Li2CaPbO4 (I-42m)

Li2CaPbO4 was built from Li2CaGeO4 (I-42m) by replacing Ge by Pb.

How was it computed?
PBEsol: plane-wave DFT (Quantum ESPRESSO), gave the structure
HSE06@PBE: hybrid DFT (GPAW), at the PBEsol geometry
MACE-MPA-0: machine-learned potential, relaxed for itself
r2SCAN: meta-GGA DFT (VASP), at the PBEsol geometry

Computing times, on virtual CPUs of a shared server
Method | k-points | One run
PBEsol (Quantum ESPRESSO) | 7×7×7 | 2.7 min on 1 CPU
r2SCAN (VASP) | 7×7×7 | not given
HSE06@PBE (GPAW) | 4×4×4 | not given
MACE-MPA-0 | n/a | under 1 s on 1 CPU
One run is the wall time to compute the 8-atom cell from scratch, at fixed geometry with those k-points, plus any analysis of its bands, orbitals and charges, which differs between methods.

Spin-orbit coupling is left out of the properties listed below, though the crystal holds Pb.

Where are the atoms?
data_Li2CaPbO4
_symmetry_space_group_name_H-M 'I-42m'
_symmetry_Int_Tables_number 121
_cell_length_a 5.328
_cell_length_b 5.328
_cell_length_c 6.896
_cell_angle_alpha 90
_cell_angle_beta 90
_cell_angle_gamma 90
loop_
_atom_site_label
_atom_site_fract_x
_atom_site_fract_y
_atom_site_fract_z
Li1 0 0.5 0.25
O1 0.2672 0.2672 0.3381
Ca1 0 0 0.5
Pb1 0 0 0

Li has 4 O at 1.98 Å; Ca has 4 O at 2.30 Å; Pb has 4 O at 2.08 Å.

What is known of its stability?
At 0 K, PBEsol finds almost no stiffness against one strain.

What does the calculation predict?
Property | Method and value
Band gap (eV) | PBEsol gives 1.64, HSE06@PBE gives 3.12, r2SCAN gives 2.14
Formation energy (eV/atom) | PBEsol gives −1.871, MACE-MPA-0 gives −1.936
Volume per atom (Å³) | PBEsol gives 12.24, MACE-MPA-0 gives 13.04
Bulk modulus (GPa) | MACE-MPA-0 gives 63
Harmonic-mean electron mass (m_e) | PBEsol gives 0.534
Harmonic-mean hole mass (m_e) | PBEsol gives 3.49

In PBEsol the gap is indirect; the valence edge is mainly O p. PBE in the program VASP disagrees on the harmonic-mean hole mass, giving 4.86 m_e.